Crystal record: CrPd2Rh (P4/mmm)

This crystal was derived from CrRh3 (Pm-3m) by replacing 66.7% of the Rh by Ni in an ordered pattern, then replacing Ni by Pd.

We optimised the atoms and lattice with plane-wave r2SCAN in VASP, keeping the symmetry. We then ran TM (VASP) on the result. For comparison we relaxed it with PBEsol (VASP) and the machine-learned potential PET-OMat-S.

Computing times, on virtual CPUs of a shared Intel Xeon server
Method | k-points | One run
r2SCAN (VASP) | 11×11×11 | not given
r2SCAN (GPAW) | 11×11×11 | 16 min on 8 CPUs
PBEsol (VASP) | 11×11×11 | not given
TM (VASP) | 11×11×11 | not given
RPA@PBEsol (VASP) | n/a | not given
PET-OMat-S | n/a | under 1 s on 1 CPU
PBEsol+DMFT (w2dynamics) | 16×16×16 | not given
One run is the wall time to compute the 4-atom cell from scratch, at fixed geometry with those k-points, plus any analysis of its bands, orbitals and charges, which differs between methods. The RPA's time for a cell covers about twenty starts of its program, on the primitive cell and several k-meshes, which count as one run. DMFT's k-points and times are for primitive cells, which can have fewer atoms, and one run covers its bands and all the iterations of its loop.

r2SCAN tends to overstate a metal's moments. The Fermi velocity is from interpolated bands, which at times puts it 10 to 20% too low. TM is Tao and Mo's meta-GGA, which comes from an expansion of the density matrix. The density of states is a broadened average over interpolated bands, and can be 20% or more from the value at the Fermi level itself. Bulk CrPd2Rh was computed with parallel spins. At its relaxed geometry under PBEsol, the lower of two antiparallel starts ends about 55 meV per magnetic atom higher, and no other order was tried. That test may not hold for r2SCAN, which finds much larger moments. A review of the runs doubts the formation energy from TM (VASP), as the result may owe much to the strain of another method's geometry.

Property | Method and value
Formation energy (eV/atom) | PBEsol gives −0.005, PET-OMat-S gives −0.025
Spin moment per atom (μB) | PBEsol gives 0.48, TM gives 0.55
Volume per atom (Å³) | PBEsol gives 13.72, PET-OMat-S gives 14.34
Bulk modulus (GPa) | PET-OMat-S gives 160
Density of states at E_F (states/eV per atom) | PBEsol gives 1.33, TM gives 1.42
Mean Fermi velocity (10⁵ m/s) | PBEsol gives 2.9, TM gives 2.9

Dynamical mean-field theory (PBEsol+DMFT in w2dynamics; U = 4.5 eV and J = 0.7 eV on Cr d; U = 5.1 eV and J = 0.7 eV on Pd d; U = 4.5 eV and J = 0.67 eV on Rh d) describes the paramagnet at 600 K. Such results depend on U and J. The paramagnet is a bad metal, in which d electrons of Cr scatter too strongly to form quasiparticles, so it has no mass enhancement. It has unscreened d moments of up to 3.9 μB.

At 0 K, PET-OMat-S finds no imaginary vibration in a supercell of 32 atoms. The RPA's numerical error is about 5 meV per atom in a crystal with a clear gap and 15 in one without (40 in a magnetic metal), or at times three times that, so it doesn't resolve smaller differences. Its formation energies count from magnetic elements whose own energies can be 0.1 to 0.2 eV per atom off. In RPA@PBEsol (VASP), at the r2SCAN geometry and so with some strain energy, this crystal's formation energy from the elements is −0.063 eV/atom.

data_CrPd2Rh
_symmetry_space_group_name_H-M 'P4/mmm'
_symmetry_Int_Tables_number 123
_cell_length_a 3.862
_cell_length_b 3.862
_cell_length_c 3.868
_cell_angle_alpha 90
_cell_angle_beta 90
_cell_angle_gamma 90
loop_
_atom_site_label
_atom_site_fract_x
_atom_site_fract_y
_atom_site_fract_z
Cr1 0 0 0
Pd1 0 0.5 0.5
Rh1 0.5 0.5 0